Relaxed structures: Mn2AlSb

Biaxial strain was applied to Mn2AlSb in the (100) plane. Positive strain is tensile. Indices refer to the conventional cell of the ordered crystal (P21). The atoms and the rest of the lattice relaxed, so that the only stress is the imposed one.

Mn2AlSb (P21), -1.6% biaxial strain in the (100) plane, spin-polarized, relaxed in PBE:
{"group": "P2_1", "cell": {"a": 4.864, "b": 4.912, "c": 5.004, "beta": 90.32}, "sites": [["Al", "2a", 0.4123, 0.8432, 0.8552], ["Mn", "2a", 0.1156, 0.1392, 0.1453], ["Mn", "2a", 0.3964, 0.3659, 0.6412], ["Sb", "2a", 0.0997, 0.6517, 0.3298]]}

Mn2AlSb (P21), -0.8% biaxial strain in the (100) plane, spin-polarized, relaxed in PBE:
{"group": "P2_1", "cell": {"a": 4.904, "b": 4.952, "c": 4.97, "beta": 90.44}, "sites": [["Al", "2a", 0.4119, 0.8433, 0.8541], ["Mn", "2a", 0.1192, 0.14, 0.1463], ["Mn", "2a", 0.3953, 0.3641, 0.6411], ["Sb", "2a", 0.1004, 0.6526, 0.3297]]}

Mn2AlSb (P21), +0.8% biaxial strain in the (100) plane, spin-polarized, relaxed in PBE:
{"group": "P2_1", "cell": {"a": 4.908, "b": 5.032, "c": 4.983, "beta": 90.76}, "sites": [["Al", "2a", 0.148, 0.1557, 0.5885], ["Mn", "2a", 0.1487, 0.3586, 0.1268], ["Mn", "2a", 0.359, 0.6397, 0.6069], ["Sb", "2a", 0.3292, 0.8461, 0.1013]]}

Mn2AlSb (P21), +1.6% biaxial strain in the (100) plane, spin-polarized, relaxed in PBE:
{"group": "P2_1", "cell": {"a": 4.879, "b": 5.072, "c": 5.023, "beta": 90.95}, "sites": [["Al", "2a", 0.149, 0.1548, 0.5885], ["Mn", "2a", 0.1502, 0.3581, 0.131], ["Mn", "2a", 0.359, 0.6415, 0.6078], ["Sb", "2a", 0.3288, 0.8457, 0.1016]]}

Mn2AlSb (P21), +1.6% biaxial strain in the (100) plane, other dimensions held, spin-polarized, relaxed in PBE:
{"group": "P2_1", "cell": {"a": 4.938, "b": 5.072, "c": 5.023, "beta": 90.6}, "sites": [["Al", "2a", 0.1479, 0.1558, 0.5878], ["Mn", "2a", 0.1481, 0.3587, 0.1278], ["Mn", "2a", 0.359, 0.6395, 0.6072], ["Sb", "2a", 0.329, 0.846, 0.1013]]}
